Relaxed structures: CdBr2

In CdBr2, every Br atom was replaced by Cl or I. Each began in the structure of CdBr2, and the atoms and the lattice relaxed within its symmetry.

CdCl2 (R-3m), held on the lattice of CdBr2, relaxed in PBE+D3(BJ) (GPAW):
{"group": "R-3m", "cell": {"a": 3.994, "c": 18.886}, "sites": [["Cd", "3a", 0, 0, 0], ["Cl", "6c", 0, 0, 0.2601]]}
